Relaxed structures: AlB4N5

In AlB4N5, every N atom was replaced by P, As or Sb. Each began in the structure of AlB4N5, and the atoms and the lattice relaxed within its symmetry.

AlB4P5 (R3m), relaxed in PBEsol (VASP):
{"group": "R3m", "cell": {"a": 3.286, "c": 41.784}, "sites": [["Al", "3a", 0, 0, 0.5984], ["B", "3a", 0, 0, 0.0067], ["B", "3a", 0, 0, 0.1929], ["B", "3a", 0, 0, 0.402], ["B", "3a", 0, 0, 0.7974], ["P", "3a", 0, 0, 0.1459], ["P", "3a", 0, 0, 0.355], ["P", "3a", 0, 0, 0.5415], ["P", "3a", 0, 0, 0.7505], ["P", "3a", 0, 0, 0.9598]]}

AlB4As5 (R3m), relaxed in PBEsol (VASP):
{"group": "R3m", "cell": {"a": 3.471, "c": 43.806}, "sites": [["Al", "3a", 0, 0, 0.4013], ["As", "3a", 0, 0, 0.0412], ["As", "3a", 0, 0, 0.2496], ["As", "3a", 0, 0, 0.4576], ["As", "3a", 0, 0, 0.6456], ["As", "3a", 0, 0, 0.8537], ["B", "3a", 0, 0, 0.2023], ["B", "3a", 0, 0, 0.5982], ["B", "3a", 0, 0, 0.8064], ["B", "3a", 0, 0, 0.994]]}

AlB4Sb5 (R3m), relaxed in PBEsol (VASP):
{"group": "R3m", "cell": {"a": 3.781, "c": 47.994}, "sites": [["Al", "3a", 0, 0, 0.4019], ["B", "3a", 0, 0, 0.2022], ["B", "3a", 0, 0, 0.5981], ["B", "3a", 0, 0, 0.8063], ["B", "3a", 0, 0, 0.9939], ["Sb", "3a", 0, 0, 0.0413], ["Sb", "3a", 0, 0, 0.2495], ["Sb", "3a", 0, 0, 0.4575], ["Sb", "3a", 0, 0, 0.6454], ["Sb", "3a", 0, 0, 0.8537]]}
